Computed properties of ZrPt2Se4Te2 (P-3m1)

This crystal was modelled from TiPt2Se4Te2 (P-3m1; itself made from PtSe2 by substitution) by replacing Ti by Zr.

We optimised the atoms and lattice with plane-wave r2SCAN+rVV10 in our DFT code, keeping the symmetry. We then ran the hybrid HSE06 (our DFT code) and mTASK (VASP) on the result. For comparison we relaxed it with rVV10 (our DFT code).

Computing times, on virtual CPUs of a shared AMD EPYC server
Method | k-points | One run
r2SCAN+rVV10 (our DFT code) | 9×9×2 | 55 s on 1 CPU
rVV10 (our DFT code) | 9×9×2 | 36 s on 1 CPU
r2SCAN+SOC (VASP) | 9×9×2 | not given
r2SCAN (VASP) | 9×9×2 | not given
mTASK (VASP) | 9×9×2 | not given
HISS (our DFT code) | 5×5×1 | 70 s on 1 CPU
HSE06 (our DFT code) | 9×9×2 | 39 s on 8 CPUs
One run is the wall time to compute the 9-atom cell from scratch, at fixed geometry with those k-points, plus any analysis of its bands, orbitals and charges, which differs between methods.

HSE06 tends to make a metal's bands too wide and its moments too large, so a GGA is often nearer to measurement. mTASK is a more strongly nonlocal form of the meta-GGA TASK, made for the gaps of low-dimensional materials. The density of states is a broadened average over interpolated bands, and can be 20% or more from the value at the Fermi level itself.

Formation energy (eV/atom): r2SCAN+rVV10 gives −0.798, rVV10 gives −0.655
Volume per atom (Å³): r2SCAN+rVV10 gives 24.14, rVV10 gives 25.03
Bulk modulus (GPa): rVV10 gives 45
Density of states at E_F (states/eV per atom): r2SCAN+rVV10 gives 0.25, HSE06 gives 0.16, rVV10 gives 0.29, mTASK gives 0.18
Shear modulus (GPa): rVV10 gives 25
Highest phonon at Γ (cm⁻¹): r2SCAN+rVV10 gives 256, rVV10 gives 234

It has no band gap in r2SCAN+rVV10, and the states at the Fermi level are mainly Zr d, Se p and Te p. It has none in HSE06 either.

At 0 K, r2SCAN+rVV10 finds no imaginary vibration at the zone centre.

data_ZrPt2Se4Te2
_symmetry_space_group_name_H-M 'P-3m1'
_symmetry_Int_Tables_number 164
_cell_length_a 3.84
_cell_length_b 3.84
_cell_length_c 17.013
_cell_angle_alpha 90
_cell_angle_beta 90
_cell_angle_gamma 120
loop_
_atom_site_label
_atom_site_fract_x
_atom_site_fract_y
_atom_site_fract_z
Zr1 0 0 0
Se1 0.3333 0.6667 0.0917
Se2 0.3333 0.6667 0.4295
Te1 0.6667 0.3333 0.2704
Pt1 0 0 0.3541